Relaxed structures: LaAl2

In LaAl2, one Al atom in 16 was replaced by Ga, Ge or In. All runs used one cell of 24 atoms, in which the atoms and the lattice relaxed.

LaAl2 (Fd-3m), relaxed in r2SCAN+D3(BJ):
{"group": "Fd-3m", "origin": 2, "cell": {"a": 8.08}, "sites": [["Al", "16c", 0, 0, 0], ["La", "8b", 0.125, 0.125, 0.625]]}

LaAl2 (Fd-3m), relaxed in HSE06:
{"group": "Fd-3m", "origin": 2, "cell": {"a": 8.15}, "sites": [["Al", "16c", 0, 0, 0], ["La", "8b", 0.125, 0.125, 0.625]]}

LaAl2 (Fd-3m), relaxed in HSE03:
{"group": "Fd-3m", "origin": 2, "cell": {"a": 8.152}, "sites": [["Al", "16c", 0, 0, 0], ["La", "8b", 0.125, 0.125, 0.625]]}

Ga substituting for Al in LaAl2 (Fd-3m), 1 in 16, relaxed in r2SCAN:
{"group": "R-3m", "cell": {"a": 11.478, "c": 14.101}, "sites": [["Al", "9d", 0, 0.5, 0.5], ["Al", "18f", 0, 0.2504, 0], ["Al", "18h", 0.0832, 0.1663, 0.6682], ["Ga", "3b", 0, 0, 0.5], ["La", "6c", 0, 0, 0.1244], ["La", "18h", 0.0016, 0.5008, 0.125]]}

Ga substituting for Al in LaAl2 (Fd-3m), 1 in 16, relaxed in PBEsol:
{"group": "R-3m", "cell": {"a": 11.373, "c": 13.967}, "sites": [["Al", "9d", 0, 0.5, 0.5], ["Al", "18f", 0, 0.2503, 0], ["Al", "18h", 0.0831, 0.1662, 0.6678], ["Ga", "3b", 0, 0, 0.5], ["La", "6c", 0, 0, 0.1245], ["La", "18h", 0.0015, 0.5008, 0.1249]]}

Ga substituting for Al in LaAl2 (Fd-3m), 1 in 16, relaxed in r2SCAN+D3(BJ):
{"group": "R-3m", "cell": {"a": 11.406, "c": 14.008}, "sites": [["Al", "9d", 0, 0.5, 0.5], ["Al", "18f", 0, 0.2505, 0], ["Al", "18h", 0.0831, 0.1663, 0.6681], ["Ga", "3b", 0, 0, 0.5], ["La", "6c", 0, 0, 0.1243], ["La", "18h", 0.0015, 0.5008, 0.125]]}

Ga substituting for Al in LaAl2 (Fd-3m), 1 in 16, relaxed in HSE06:
{"group": "R-3m", "cell": {"a": 11.496, "c": 14.157}, "sites": [["Al", "9d", 0, 0.5, 0.5], ["Al", "18f", 0, 0.2505, 0], ["Al", "18h", 0.083, 0.166, 0.6685], ["Ga", "3b", 0, 0, 0.5], ["La", "6c", 0, 0, 0.1246], ["La", "18h", 0.0019, 0.5009, 0.1255]]}

Ga substituting for Al in LaAl2 (Fd-3m), 1 in 16, relaxed in HSE03:
{"group": "R-3m", "cell": {"a": 11.502, "c": 14.154}, "sites": [["Al", "9d", 0, 0.5, 0.5], ["Al", "18f", 0, 0.2504, 0], ["Al", "18h", 0.0831, 0.1662, 0.6684], ["Ga", "3b", 0, 0, 0.5], ["La", "6c", 0, 0, 0.1246], ["La", "18h", 0.0017, 0.5009, 0.1253]]}

Ge substituting for Al in LaAl2 (Fd-3m), 1 in 16, relaxed in r2SCAN:
{"group": "R-3m", "cell": {"a": 11.453, "c": 14.167}, "sites": [["Al", "9d", 0, 0.5, 0.5], ["Al", "18f", 0, 0.2509, 0], ["Al", "18h", 0.0828, 0.1657, 0.6719], ["Ge", "3b", 0, 0, 0.5], ["La", "6c", 0, 0, 0.1233], ["La", "18h", 0.005, 0.5025, 0.1249]]}

Ge substituting for Al in LaAl2 (Fd-3m), 1 in 16, relaxed in PBEsol:
{"group": "R-3m", "cell": {"a": 11.355, "c": 14.017}, "sites": [["Al", "9d", 0, 0.5, 0.5], ["Al", "18f", 0, 0.2509, 0], ["Al", "18h", 0.0828, 0.1655, 0.671], ["Ge", "3b", 0, 0, 0.5], ["La", "6c", 0, 0, 0.1235], ["La", "18h", 0.0048, 0.5024, 0.125]]}

Ge substituting for Al in LaAl2 (Fd-3m), 1 in 16, relaxed in r2SCAN+D3(BJ):
{"group": "R-3m", "cell": {"a": 11.383, "c": 14.072}, "sites": [["Al", "9d", 0, 0.5, 0.5], ["Al", "18f", 0, 0.251, 0], ["Al", "18h", 0.0828, 0.1655, 0.6716], ["Ge", "3b", 0, 0, 0.5], ["La", "6c", 0, 0, 0.1233], ["La", "18h", 0.0049, 0.5024, 0.1249]]}

Ge substituting for Al in LaAl2 (Fd-3m), 1 in 16, relaxed in HSE06:
{"group": "R-3m", "cell": {"a": 11.468, "c": 14.202}, "sites": [["Al", "9d", 0, 0.5, 0.5], ["Al", "18f", 0, 0.2504, 0], ["Al", "18h", 0.0828, 0.1656, 0.672], ["Ge", "3b", 0, 0, 0.5], ["La", "6c", 0, 0, 0.1238], ["La", "18h", 0.0053, 0.5027, 0.1246]]}

Ge substituting for Al in LaAl2 (Fd-3m), 1 in 16, relaxed in HSE03:
{"group": "R-3m", "cell": {"a": 11.473, "c": 14.204}, "sites": [["Al", "9d", 0, 0.5, 0.5], ["Al", "18f", 0, 0.2505, 0], ["Al", "18h", 0.0828, 0.1656, 0.6719], ["Ge", "3b", 0, 0, 0.5], ["La", "6c", 0, 0, 0.1237], ["La", "18h", 0.0051, 0.5026, 0.1246]]}

In substituting for Al in LaAl2 (Fd-3m), 1 in 16, relaxed in r2SCAN:
{"group": "R-3m", "cell": {"a": 11.544, "c": 14.173}, "sites": [["Al", "9d", 0, 0.5, 0.5], ["Al", "18f", 0, 0.2504, 0], ["Al", "18h", 0.0846, 0.1692, 0.6705], ["In", "3b", 0, 0, 0.5], ["La", "6c", 0, 0, 0.1233], ["La", "18h", 0.0024, 0.5012, 0.8752]]}

In substituting for Al in LaAl2 (Fd-3m), 1 in 16, relaxed in PBEsol:
{"group": "R-3m", "cell": {"a": 11.434, "c": 14.046}, "sites": [["Al", "9d", 0, 0.5, 0.5], ["Al", "18f", 0, 0.2503, 0], ["Al", "18h", 0.0844, 0.1687, 0.6703], ["In", "3b", 0, 0, 0.5], ["La", "6c", 0, 0, 0.1234], ["La", "18h", 0.0023, 0.5012, 0.8752]]}

In substituting for Al in LaAl2 (Fd-3m), 1 in 16, relaxed in r2SCAN+D3(BJ):
{"group": "R-3m", "cell": {"a": 11.472, "c": 14.083}, "sites": [["Al", "9d", 0, 0.5, 0.5], ["Al", "18f", 0, 0.2504, 0], ["Al", "18h", 0.0845, 0.1691, 0.6704], ["In", "3b", 0, 0, 0.5], ["La", "6c", 0, 0, 0.1233], ["La", "18h", 0.0025, 0.5012, 0.8752]]}

In substituting for Al in LaAl2 (Fd-3m), 1 in 16, relaxed in HSE06:
{"group": "R-3m", "cell": {"a": 11.559, "c": 14.219}, "sites": [["Al", "9d", 0, 0.5, 0.5], ["Al", "18f", 0, 0.2506, 0], ["Al", "18h", 0.0843, 0.1685, 0.6707], ["In", "3b", 0, 0, 0.5], ["La", "6c", 0, 0, 0.1233], ["La", "18h", 0.0021, 0.501, 0.8747]]}

In substituting for Al in LaAl2 (Fd-3m), 1 in 16, relaxed in HSE03:
{"group": "R-3m", "cell": {"a": 11.565, "c": 14.218}, "sites": [["Al", "9d", 0, 0.5, 0.5], ["Al", "18f", 0, 0.2505, 0], ["Al", "18h", 0.0843, 0.1687, 0.6707], ["In", "3b", 0, 0, 0.5], ["La", "6c", 0, 0, 0.1233], ["La", "18h", 0.0021, 0.5011, 0.8749]]}
